Computed properties of SrTl2Sb2 (R-3m)

SrTl2Sb2 was built from SrAl2Sb2 (R-3m) by replacing Al by Tl.

The geometry is from r2SCAN (VASP, 450 eV cutoff) under symmetry constraints. Values from PBEsol (VASP) and the machine-learned potential PET-OMat-S follow a separate relaxation.

Computing times, on virtual CPUs of a shared Intel Xeon server
Method | k-points | One run
r2SCAN (VASP) | 10×10×10 | not given
r2SCAN (GPAW) | 10×10×10 | 27 min on 8 CPUs
PBEsol (VASP) | 10×10×10 | not given
OFR2 (VASP) | 10×10×10 | not given
SCAN (VASP) | 10×10×10 | not given
HSE06 (VASP) | 10×10×10 | not given
PET-OMat-S | n/a | under 1 s on 1 CPU
One run is the wall time to compute the 5-atom cell from scratch, at fixed geometry with those k-points, plus any analysis of its bands, orbitals and charges, which differs between methods. HSE06 (VASP) takes its exact exchange from every second k-point along each axis.

The density of states is a broadened average over interpolated bands, and can be 20% or more from the value at the Fermi level itself.

Formation energy (eV/atom): r2SCAN gives −0.429, PBEsol gives −0.308, PET-OMat-S gives −0.320
Volume per atom (Å³): r2SCAN gives 36.01, PBEsol gives 34.90, PET-OMat-S gives 36.98
Bulk modulus (GPa): PET-OMat-S gives 28
Density of states at E_F (states/eV per atom): r2SCAN gives 0.12, PBEsol gives 0.15

It has no band gap in r2SCAN, and the states at the Fermi level are mainly Sb p and Tl s. It has none in HSE06 either.

At 0 K, PET-OMat-S finds a vibration that is very soft or unstable.

Trigonal, R-3m (No. 166, hexagonal axes), with a = 4.684 Å, c = 28.436 Å
Tl 6c (0, 0, 0.4491)
Sr 3a (0, 0, 0)
Sb 6c (0, 0, 0.2610)